Relaxed structures: FeVP2O8F2

In FeVP2O8F2, every P atom was replaced by As or Sb. Each began in the structure of FeVP2O8F2, and the atoms and the lattice relaxed within its symmetry.

FeVP2O8F2 (P-1), spin-polarized, relaxed in PBEsol (Quantum ESPRESSO):
{"group": "P-1", "cell": {"a": 5.009, "b": 5.154, "c": 7.255, "alpha": 69.6, "beta": 70.36, "gamma": 88.24}, "sites": [["F", "2i", 0.3558, 0.1873, 0.741], ["Fe", "1a", 0, 0, 0], ["O", "2i", 0.1413, 0.1281, 0.1749], ["O", "2i", 0.1668, 0.6504, 0.5786], ["O", "2i", 0.1808, 0.6579, 0.075], ["O", "2i", 0.3584, 0.3439, 0.3545], ["P", "2i", 0.131, 0.3724, 0.247], ["V", "1h", 0.5, 0.5, 0.5]]}

FeVP2O8F2 (P-1), spin-polarized, relaxed in GAM (VASP):
{"group": "P-1", "cell": {"a": 5.053, "b": 5.217, "c": 7.369, "alpha": 69.97, "beta": 70.47, "gamma": 88.46}, "sites": [["F", "2i", 0.3582, 0.1844, 0.7388], ["Fe", "1a", 0, 0, 0], ["O", "2i", 0.1422, 0.1378, 0.1722], ["O", "2i", 0.1678, 0.6493, 0.5844], ["O", "2i", 0.1788, 0.657, 0.0811], ["O", "2i", 0.3505, 0.3473, 0.3553], ["P", "2i", 0.1294, 0.3753, 0.2469], ["V", "1h", 0.5, 0.5, 0.5]]}

FeVP2O8F2 (P-1), spin-polarized, relaxed in WC (SIESTA):
{"group": "P-1", "cell": {"a": 4.966, "b": 5.109, "c": 7.148, "alpha": 110.49, "beta": 107.45, "gamma": 93.05}, "sites": [["F", "2i", 0.3653, 0.0614, 0.2496], ["Fe", "1a", 0, 0, 0], ["O", "2i", 0.1337, 0.7038, 0.8128], ["O", "2i", 0.1582, 0.783, 0.4305], ["O", "2i", 0.1904, 0.2784, 0.9298], ["O", "2i", 0.3734, 0.3189, 0.6422], ["P", "2i", 0.138, 0.3865, 0.7496], ["V", "1f", 0.5, 0, 0.5]]}

FeVAs2O8F2 (P-1), spin-polarized, relaxed in GAM (VASP):
{"group": "P-1", "cell": {"a": 5.21, "b": 5.373, "c": 7.517, "alpha": 69.14, "beta": 69.82, "gamma": 87.75}, "sites": [["As", "2i", 0.1357, 0.3673, 0.2463], ["F", "2i", 0.3478, 0.1987, 0.7437], ["Fe", "1a", 0, 0, 0], ["O", "2i", 0.1409, 0.0994, 0.1809], ["O", "2i", 0.1768, 0.6526, 0.5606], ["O", "2i", 0.1877, 0.6661, 0.0558], ["O", "2i", 0.3807, 0.3351, 0.3569], ["V", "1h", 0.5, 0.5, 0.5]]}

FeVAs2O8F2 (P-1), spin-polarized, relaxed in r2SCAN (VASP):
{"group": "P-1", "cell": {"a": 5.117, "b": 5.275, "c": 7.346, "alpha": 110.67, "beta": 108.25, "gamma": 92.92}, "sites": [["As", "2i", 0.1407, 0.3912, 0.7531], ["F", "2i", 0.3485, 0.0496, 0.2504], ["Fe", "1a", 0, 0, 0], ["O", "2i", 0.138, 0.7263, 0.8144], ["O", "2i", 0.171, 0.7934, 0.4448], ["O", "2i", 0.1934, 0.2861, 0.9495], ["O", "2i", 0.3891, 0.3159, 0.6406], ["V", "1f", 0.5, 0, 0.5]]}

FeVSb2O8F2 (P-1), spin-polarized, relaxed in WC (SIESTA):
{"group": "P-1", "cell": {"a": 5.268, "b": 5.984, "c": 6.504, "alpha": 106.35, "beta": 112.55, "gamma": 92.56}, "sites": [["F", "2i", 0.3104, 0.1916, 0.3507], ["Fe", "1a", 0, 0, 0], ["O", "2i", 0.1059, 0.7123, 0.0127], ["O", "2i", 0.1766, 0.6104, 0.4372], ["O", "2i", 0.2093, 0.0553, 0.8471], ["O", "2i", 0.4932, 0.4984, 0.7933], ["Sb", "2i", 0.1602, 0.3823, 0.8408], ["V", "1h", 0.5, 0.5, 0.5]]}

FeVSb2O8F2 (P-1), held on the lattice of FeVP2O8F2, spin-polarized, relaxed in PBEsol (Quantum ESPRESSO):
{"group": "P-1", "cell": {"a": 5.009, "b": 5.155, "c": 7.256, "alpha": 69.61, "beta": 70.36, "gamma": 88.25}, "sites": [["F", "2i", 0.2531, 0.1927, 0.6889], ["Fe", "1a", 0, 0, 0], ["O", "2i", 0.1699, 0.6982, 0.9632], ["O", "2i", 0.2012, 0.7251, 0.5373], ["O", "2i", 0.2558, 0.0641, 0.1104], ["O", "2i", 0.4143, 0.4573, 0.2884], ["Sb", "2i", 0.1153, 0.3564, 0.2088], ["V", "1h", 0.5, 0.5, 0.5]]}

FeVSb2O8F2 (P-1), held on the lattice of FeVP2O8F2, spin-polarized, relaxed in GAM (VASP) (doubtful):
{"group": "P-1", "cell": {"a": 5.054, "b": 5.217, "c": 7.37, "alpha": 69.99, "beta": 70.48, "gamma": 88.51}, "sites": [["F", "2i", 0.2606, 0.1867, 0.6925], ["Fe", "1a", 0, 0, 0], ["O", "2i", 0.1679, 0.6891, 0.9778], ["O", "2i", 0.1929, 0.7218, 0.5446], ["O", "2i", 0.2526, 0.0767, 0.1137], ["O", "2i", 0.4095, 0.4487, 0.295], ["Sb", "2i", 0.1188, 0.3597, 0.2126], ["V", "1h", 0.5, 0.5, 0.5]]}

FeVSb2O8F2 (P-1), held on the lattice of FeVP2O8F2, spin-polarized, relaxed in r2SCAN (VASP) (doubtful):
{"group": "P-1", "cell": {"a": 4.972, "b": 5.124, "c": 7.229, "alpha": 69.36, "beta": 70.3, "gamma": 87.57}, "sites": [["F", "2i", 0.232, 0.2059, 0.6941], ["Fe", "1a", 0, 0, 0], ["O", "2i", 0.1736, 0.6918, 0.9631], ["O", "2i", 0.2083, 0.7488, 0.5368], ["O", "2i", 0.2637, 0.0714, 0.1051], ["O", "2i", 0.3998, 0.4611, 0.293], ["Sb", "2i", 0.1096, 0.3529, 0.2115], ["V", "1h", 0.5, 0.5, 0.5]]}
